Crystal record: Hf3Ge4 (Cmcm)

Hf3Ge4 was built from Sc3Ge4 (Cmcm) by replacing Sc by Hf.

We optimised the atoms and lattice with plane-wave r2SCAN in VASP, keeping the symmetry. For comparison we relaxed it with PBEsol (Quantum ESPRESSO) and the machine-learned potential MACE-MPA-0.

Computing times, on virtual CPUs of a shared Intel Xeon server
Method | k-points | One run
r2SCAN (VASP) | 9×9×2 | not given
r2SCAN (GPAW) | 9×9×2 | 10 min on 8 CPUs
PBEsol (Quantum ESPRESSO) | 9×9×2 | not given
MS-B86bl (VASP) | 9×9×2 | not given
MACE-MPA-0 | n/a | under 1 s on 1 CPU
One run is the wall time to compute the 14-atom cell from scratch, at fixed geometry with those k-points, plus any analysis of its bands, orbitals and charges, which differs between methods.

The density of states is a broadened average over interpolated bands, and can be 20% or more from the value at the Fermi level itself.

data_Hf3Ge4
_symmetry_space_group_name_H-M 'Cmcm'
_symmetry_Int_Tables_number 63
_cell_length_a 3.719
_cell_length_b 9.963
_cell_length_c 13.765
_cell_angle_alpha 90
_cell_angle_beta 90
_cell_angle_gamma 90
loop_
_atom_site_label
_atom_site_fract_x
_atom_site_fract_y
_atom_site_fract_z
Hf1 0 0.085 0.75
Hf2 0 0.6462 0.1015
Ge1 0 0 0
Ge2 0 0.1824 0.25
Ge3 0 0.3603 0.1066

Formation energy (eV/atom): r2SCAN gives −0.521, PBEsol gives −0.581, MACE-MPA-0 gives −0.534
Volume per atom (Å³): r2SCAN gives 18.21, PBEsol gives 17.88, MACE-MPA-0 gives 18.26
Bulk modulus (GPa): MACE-MPA-0 gives 126
Density of states within 0.4 eV of E_F (states/eV per atom): r2SCAN gives 0.35, PBEsol gives 0.37

It has no band gap in r2SCAN, and the states at the Fermi level are mainly Hf d.

At 0 K, MACE-MPA-0 finds it unstable, with imaginary vibration in a supercell of 56 atoms (down to 64i cm⁻¹).